Relaxed structures: AgBC4N4

In AgBC4N4, a fraction x of the N atoms was replaced by P. Every composition used one cell of 10 atoms with 4 of these sites, and the atoms and the lattice relaxed.

AgBC4N4 (P-43m), relaxed in TPSS (VASP):
{"group": "P-43m", "cell": {"a": 5.787}, "sites": [["Ag", "1a", 0, 0, 0], ["B", "1b", 0.5, 0.5, 0.5], ["C", "4e", 0.3411, 0.3411, 0.3411], ["N", "4e", 0.2254, 0.2254, 0.2254]]}

AgBC4PN3 (R3m), relaxed in HSE06 (VASP):
{"group": "R3m", "cell": {"a": 8.162, "c": 10.849}, "sites": [["Ag", "3a", 0, 0, 0.9913], ["B", "3a", 0, 0, 0.5042], ["C", "3a", 0, 0, 0.3592], ["C", "9b", 0.1056, 0.2112, 0.5545], ["N", "9b", 0.1829, 0.3657, 0.5879], ["P", "3a", 0, 0, 0.2181]]}

AgBC4PN3 (R3m), relaxed in PBEsol (VASP):
{"group": "R3m", "cell": {"a": 8.023, "c": 10.739}, "sites": [["Ag", "3a", 0, 0, 0.9945], ["B", "3a", 0, 0, 0.504], ["C", "3a", 0, 0, 0.3576], ["C", "9b", 0.1071, 0.2142, 0.5547], ["N", "9b", 0.1865, 0.3729, 0.5888], ["P", "3a", 0, 0, 0.2136]]}

AgBC4PN3 (R3m), relaxed in r2SCAN (VASP):
{"group": "R3m", "cell": {"a": 8.025, "c": 10.917}, "sites": [["Ag", "3a", 0, 0, 0.0033], ["B", "3a", 0, 0, 0.5022], ["C", "3a", 0, 0, 0.3583], ["C", "9b", 0.1072, 0.2144, 0.5527], ["N", "9b", 0.186, 0.3719, 0.5868], ["P", "3a", 0, 0, 0.2176]]}

AgBC4P2N2 (Cmm2), relaxed in HSE06 (VASP):
{"group": "Cmm2", "cell": {"a": 8.277, "b": 9.178, "c": 6.043}, "sites": [["Ag", "2a", 0, 0, 0.9619], ["B", "2b", 0, 0.5, 0.5101], ["C", "4d", 0.1565, 0.5, 0.6636], ["C", "4e", 0, 0.3581, 0.3628], ["N", "4d", 0.2273, 0, 0.7686], ["P", "4e", 0, 0.2204, 0.219]]}

AgBC4P2N2 (Cmm2), relaxed in TPSS (VASP):
{"group": "Cmm2", "cell": {"a": 8.316, "b": 9.149, "c": 6.095}, "sites": [["Ag", "2a", 0, 0, 0.9591], ["B", "2b", 0, 0.5, 0.5113], ["C", "4d", 0.1568, 0.5, 0.6644], ["C", "4e", 0, 0.3572, 0.3637], ["N", "4d", 0.2263, 0, 0.7686], ["P", "4e", 0, 0.2184, 0.2181]]}

AgBC4P3N (R3m), unstable to distortion according to a learned potential, relaxed in HSE06 (VASP):
{"group": "R3m", "cell": {"a": 9.188, "c": 10.36}, "sites": [["Ag", "3a", 0, 0, 0.0203], ["B", "3a", 0, 0, 0.4962], ["C", "3a", 0, 0, 0.3421], ["C", "9b", 0.0942, 0.1884, 0.545], ["N", "3a", 0, 0, 0.2309], ["P", "9b", 0.1857, 0.3714, 0.5919]]}

AgBC4P3N (R3m), unstable to distortion according to a learned potential, relaxed in PBEsol (VASP):
{"group": "R3m", "cell": {"a": 9.103, "c": 10.086}, "sites": [["Ag", "3a", 0, 0, 0.0163], ["B", "3a", 0, 0, 0.4995], ["C", "3a", 0, 0, 0.342], ["C", "9b", 0.0951, 0.1901, 0.5483], ["N", "3a", 0, 0, 0.2267], ["P", "9b", 0.1897, 0.3794, 0.5902]]}

AgBC4P4 (P-43m), unstable to distortion according to a learned potential, relaxed in HSE06 (VASP):
{"group": "P-43m", "cell": {"a": 6.528}, "sites": [["Ag", "1a", 0, 0, 0], ["B", "1b", 0.5, 0.5, 0.5], ["C", "4e", 0.3599, 0.3599, 0.3599], ["P", "4e", 0.224, 0.224, 0.224]]}

AgBC4P4 (P-43m), unstable to distortion according to a learned potential, relaxed in PBEsol (VASP):
{"group": "P-43m", "cell": {"a": 6.441}, "sites": [["Ag", "1a", 0, 0, 0], ["B", "1b", 0.5, 0.5, 0.5], ["C", "4e", 0.3585, 0.3585, 0.3585], ["P", "4e", 0.2194, 0.2194, 0.2194]]}

AgBC4P4 (P-43m), unstable to distortion according to a learned potential, relaxed in TPSS (VASP):
{"group": "P-43m", "cell": {"a": 6.561}, "sites": [["Ag", "1a", 0, 0, 0], ["B", "1b", 0.5, 0.5, 0.5], ["C", "4e", 0.3598, 0.3598, 0.3598], ["P", "4e", 0.2232, 0.2232, 0.2232]]}

AgBC4P4 (P-43m), unstable to distortion according to a learned potential, relaxed in LDA (SIESTA):
{"group": "P-43m", "cell": {"a": 6.449}, "sites": [["Ag", "1a", 0, 0, 0], ["B", "1b", 0.5, 0.5, 0.5], ["C", "4e", 0.3583, 0.3583, 0.3583], ["P", "4e", 0.2181, 0.2181, 0.2181]]}
